Relaxed structures: Sn2WCrS8

Sheets with different numbers of (001) layers were taken from layered Sn2WCrS8, stacked as in the bulk. Indices refer to the conventional cell of the ordered crystal (Pmm2). Each sheet stands free in vacuum, and its atoms and in-plane lattice relaxed.

Sn2WCrS8 (Pmm2), relaxed in rev-vdW-DF2 (VASP):
{"group": "Pmm2", "cell": {"a": 3.167, "b": 9.406, "c": 8.087}, "sites": [["Cr", "1b", 0, 0.5, 0.7092], ["S", "2g", 0, 0.1468, 0.5366], ["S", "2g", 0, 0.3581, 0.4752], ["S", "2h", 0.5, 0.1668, 0.1795], ["S", "2h", 0.5, 0.3435, 0.8128], ["Sn", "1c", 0.5, 0, 0.9104], ["Sn", "1d", 0.5, 0.5, 0.0808], ["W", "1a", 0, 0, 0.2915]]}

A sheet of Sn2WCrS8 (Pmm2), 1 layer, relaxed in rev-vdW-DF2 (VASP):
12
Lattice="3.1806 0 0 0 9.3372 0 0 0 22.3712" pbc="T T F"
Sn 1.59 0 6.675
S 1.59 1.618 8.643
S 1.59 7.719 8.643
W 0 0 9.525
S 0 3.344 11.014
S 0 5.993 11.014
S 0 1.366 11.516
S 0 7.971 11.516
Cr 0 4.669 12.924
S 1.59 3.159 13.721
S 1.59 6.179 13.721
Sn 1.59 4.669 15.741

A sheet of Sn2WCrS8 (Pmm2), 2 layers, relaxed in rev-vdW-DF2 (VASP):
24
Lattice="3.172 0 0 0 9.3687 0 0 0 30.3685" pbc="T T F"
Sn 1.586 0 6.613
S 1.586 1.618 8.581
S 1.586 7.751 8.581
W 0 0 9.466
S 0 3.359 10.956
S 0 6.01 10.956
S 0 1.373 11.453
S 0 7.995 11.453
Cr 0 4.684 12.85
S 1.586 3.214 13.689
S 1.586 6.155 13.689
Sn 1.586 0 14.507
Sn 1.586 4.684 15.861
S 1.586 1.569 16.681
S 1.586 7.799 16.681
W 0 0 17.588
S 0 3.352 19.077
S 0 6.017 19.077
S 0 1.372 19.577
S 0 7.996 19.577
Cr 0 4.684 20.988
S 1.586 3.173 21.786
S 1.586 6.196 21.786
Sn 1.586 4.684 23.804
